Ca3HgF8 (Pm-3m)

This crystal was modelled from CaF2 (Fm-3m) by replacing 25% of the Ca by Hg in an ordered pattern.

VASP relaxed the cell in r2SCAN, with PBE PAW potentials (F, Ca_sv, Hg), a 520 eV cutoff, Gaussian smearing of 0.02 eV. That geometry also served for the hybrid HSE06 (VASP). A copy was also relaxed with PBEsol (Quantum ESPRESSO).

Computing times, on virtual CPUs of a shared Intel Xeon server
Method | k-points | One run
r2SCAN (VASP) | 5×5×5 | not given
PBEsol (Quantum ESPRESSO) | 5×5×5 | 2.3 min on 1 CPU
TPSSh (VASP) | 3×3×3 | not given
HSE06 (VASP) | 3×3×3 | not given
HSE06+BSE (VASP) | 5×5×5 | not given
One run is the wall time to compute the 12-atom cell from scratch, at fixed geometry with those k-points, plus any analysis of its bands, orbitals and charges, which differs between methods. The time of a method with +BSE in its name includes its semilocal bands and screening, but not the run whose gap it borrows.

Spin-orbit coupling is left out of the properties listed below, though the crystal holds Hg. The thermal expansion is from quasi-harmonic theory to first order, for the perfect crystal. Against 74 measured crystals, r2SCAN's mean coefficient was typically 10% off, and one time in ten 30% or more. PBEsol's was no worse, at 9% and 21%. The phonons were computed in supercells, with k-meshes of their own.

data_Ca3HgF8
_symmetry_space_group_name_H-M 'Pm-3m'
_symmetry_Int_Tables_number 221
_cell_length_a 5.485
_cell_length_b 5.485
_cell_length_c 5.485
_cell_angle_alpha 90
_cell_angle_beta 90
_cell_angle_gamma 90
loop_
_atom_site_label
_atom_site_fract_x
_atom_site_fract_y
_atom_site_fract_z
F1 0.2534 0.2534 0.2534
Hg1 0 0 0
Ca1 0 0.5 0.5

At 0 K, r2SCAN finds no imaginary vibration at the zone centre.

Property | Method and value
Band gap (eV) | r2SCAN gives 3.85, HSE06 gives 5.30, PBEsol gives 3.13
Formation energy (eV/atom) | r2SCAN gives −3.596, PBEsol gives −3.323
Volume per atom (Å³) | r2SCAN gives 13.75, PBEsol gives 13.55
Mean linear thermal expansion coefficient at 300 K (10⁻⁶/K) | r2SCAN gives 16.6, PBEsol gives 19.3

In r2SCAN the gap is indirect; the valence edge is mainly F p and Hg d; the conduction edge is mainly Hg s. Excitons were added by the Bethe-Salpeter equation (HSE06+BSE, in VASP), on r2SCAN bands moved rigidly to the gap of HSE06. A supercell's folded zone can make an indirect gap and its exciton count as direct. In tests, such excitons' binding energies lay 10 to 90% above those of published calculations. The ions are held still. In a polar crystal their screening weakens the real binding, at times severalfold if it is well under 1 eV. The equation's k-mesh and limited bands can put its refractive index 5% off, or 10% near the absorption edge. HSE06's gap is often 1 to 3 eV too narrow in a wide-gap crystal, and about 1 eV in a thin film, which puts the excitons too low by as much, and an index up to 15% too high. In HSE06+BSE, the lowest direct exciton's binding energy is 1.90 eV and the mean refractive index at 589 nm is 1.58. The binding energy counts from the smallest direct gap, and that exciton is dark or weak.